Relaxed structures: NiSi

In NiSi, one Ni atom in 16 was replaced by Ti or V. All runs used one cell of 32 atoms, in which the atoms and the lattice relaxed.

Ti substituting for Ni in NiSi (P213), 1 in 16, relaxed in r2SCAN:
{"group": "R3", "cell": {"a": 12.681, "c": 7.835}, "sites": [["Ni", "9b", 0.0457, 0.6997, 0.7004], ["Ni", "9b", 0.0509, 0.2082, 0.695], ["Ni", "9b", 0.1342, 0.0179, 0.367], ["Ni", "9b", 0.1477, 0.4456, 0.7106], ["Ni", "9b", 0.1649, 0.8305, 0.231], ["Si", "3a", 0, 0, 0.5877], ["Si", "9b", 0.0058, 0.5043, 0.5975], ["Si", "9b", 0.0193, 0.8809, 0.1375], ["Si", "9b", 0.0212, 0.3853, 0.133], ["Si", "9b", 0.0345, 0.8159, 0.4655], ["Si", "9b", 0.1833, 0.7214, 0.4692], ["Ti", "3a", 0, 0, 0.8927]]}

Ti substituting for Ni in NiSi (P213), 1 in 16, relaxed in PBEsol:
{"group": "R3", "cell": {"a": 12.681, "c": 7.834}, "sites": [["Ni", "9b", 0.0458, 0.6994, 0.7007], ["Ni", "9b", 0.0509, 0.208, 0.6953], ["Ni", "9b", 0.134, 0.0179, 0.3668], ["Ni", "9b", 0.1474, 0.4453, 0.7098], ["Ni", "9b", 0.1647, 0.8307, 0.2315], ["Si", "3a", 0, 0, 0.5882], ["Si", "9b", 0.0051, 0.5039, 0.5972], ["Si", "9b", 0.0195, 0.8819, 0.137], ["Si", "9b", 0.0216, 0.3854, 0.133], ["Si", "9b", 0.034, 0.8155, 0.4664], ["Si", "9b", 0.1838, 0.7212, 0.4688], ["Ti", "3a", 0, 0, 0.8927]]}

Ti substituting for Ni in NiSi (P213), 1 in 16, relaxed in r2SCAN+rVV10:
{"group": "R3", "cell": {"a": 12.653, "c": 7.818}, "sites": [["Ni", "9b", 0.0458, 0.6997, 0.7004], ["Ni", "9b", 0.0509, 0.2079, 0.6948], ["Ni", "9b", 0.1343, 0.0179, 0.367], ["Ni", "9b", 0.1477, 0.4455, 0.7104], ["Ni", "9b", 0.165, 0.8306, 0.2311], ["Si", "3a", 0, 0, 0.5879], ["Si", "9b", 0.006, 0.5044, 0.5975], ["Si", "9b", 0.0193, 0.8811, 0.1376], ["Si", "9b", 0.0211, 0.3852, 0.133], ["Si", "9b", 0.0344, 0.8158, 0.4654], ["Si", "9b", 0.1833, 0.7215, 0.4691], ["Ti", "3a", 0, 0, 0.8929]]}

Ti substituting for Ni in NiSi (P213), 1 in 16, relaxed in HSE06:
{"group": "R3", "cell": {"a": 12.684, "c": 7.83}, "sites": [["Ni", "9b", 0.045, 0.6996, 0.7008], ["Ni", "9b", 0.0494, 0.2096, 0.6941], ["Ni", "9b", 0.133, 0.0165, 0.3684], ["Ni", "9b", 0.149, 0.4469, 0.7137], ["Ni", "9b", 0.1641, 0.8294, 0.2291], ["Si", "3a", 0, 0, 0.588], ["Si", "9b", 0.0067, 0.5045, 0.5972], ["Si", "9b", 0.0196, 0.8811, 0.1375], ["Si", "9b", 0.0219, 0.3847, 0.1324], ["Si", "9b", 0.0349, 0.8157, 0.4656], ["Si", "9b", 0.1833, 0.7209, 0.4681], ["Ti", "3a", 0, 0, 0.8915]]}

V substituting for Ni in NiSi (P213), 1 in 16, relaxed in r2SCAN:
{"group": "R3", "cell": {"a": 12.637, "c": 7.788}, "sites": [["Ni", "9b", 0.0457, 0.7, 0.7007], ["Ni", "9b", 0.0504, 0.207, 0.6972], ["Ni", "9b", 0.1325, 0.0174, 0.3662], ["Ni", "9b", 0.1457, 0.446, 0.7078], ["Ni", "9b", 0.1648, 0.8307, 0.2321], ["Si", "3a", 0, 0, 0.592], ["Si", "9b", 0.001, 0.5022, 0.5978], ["Si", "9b", 0.0184, 0.8826, 0.1315], ["Si", "9b", 0.0214, 0.3863, 0.1337], ["Si", "9b", 0.0345, 0.8162, 0.4663], ["Si", "9b", 0.1848, 0.7186, 0.4722], ["V", "3a", 0, 0, 0.8917]]}

V substituting for Ni in NiSi (P213), 1 in 16, relaxed in PBEsol:
{"group": "R3", "cell": {"a": 12.644, "c": 7.787}, "sites": [["Ni", "9b", 0.0456, 0.6998, 0.701], ["Ni", "9b", 0.0505, 0.2069, 0.6975], ["Ni", "9b", 0.1324, 0.0173, 0.3661], ["Ni", "9b", 0.1454, 0.4457, 0.7071], ["Ni", "9b", 0.1645, 0.8309, 0.2324], ["Si", "3a", 0, 0, 0.5921], ["Si", "9b", 0.0005, 0.502, 0.5973], ["Si", "9b", 0.0186, 0.8832, 0.1314], ["Si", "9b", 0.0218, 0.3864, 0.1336], ["Si", "9b", 0.034, 0.8159, 0.4672], ["Si", "9b", 0.1853, 0.7186, 0.4718], ["V", "3a", 0, 0, 0.8919]]}

V substituting for Ni in NiSi (P213), 1 in 16, relaxed in r2SCAN+rVV10:
{"group": "R3", "cell": {"a": 12.61, "c": 7.774}, "sites": [["Ni", "9b", 0.0458, 0.7, 0.7007], ["Ni", "9b", 0.0505, 0.2068, 0.6969], ["Ni", "9b", 0.1326, 0.0174, 0.3662], ["Ni", "9b", 0.1458, 0.4458, 0.7078], ["Ni", "9b", 0.1649, 0.8308, 0.2322], ["Si", "3a", 0, 0, 0.5921], ["Si", "9b", 0.0012, 0.5023, 0.5978], ["Si", "9b", 0.0185, 0.8827, 0.1317], ["Si", "9b", 0.0213, 0.3863, 0.1336], ["Si", "9b", 0.0343, 0.8161, 0.4663], ["Si", "9b", 0.1849, 0.7187, 0.4721], ["V", "3a", 0, 0, 0.8919]]}

V substituting for Ni in NiSi (P213), 1 in 16, relaxed in HSE06:
{"group": "R3", "cell": {"a": 12.631, "c": 7.785}, "sites": [["Ni", "9b", 0.0451, 0.7002, 0.7011], ["Ni", "9b", 0.0491, 0.2076, 0.6961], ["Ni", "9b", 0.1315, 0.0163, 0.3672], ["Ni", "9b", 0.1465, 0.4468, 0.7104], ["Ni", "9b", 0.1642, 0.83, 0.2307], ["Si", "3a", 0, 0, 0.5923], ["Si", "9b", 0.0011, 0.5021, 0.5978], ["Si", "9b", 0.0186, 0.8827, 0.131], ["Si", "9b", 0.0217, 0.386, 0.1337], ["Si", "9b", 0.0348, 0.8159, 0.4662], ["Si", "9b", 0.185, 0.7178, 0.4715], ["V", "3a", 0, 0, 0.8904]]}
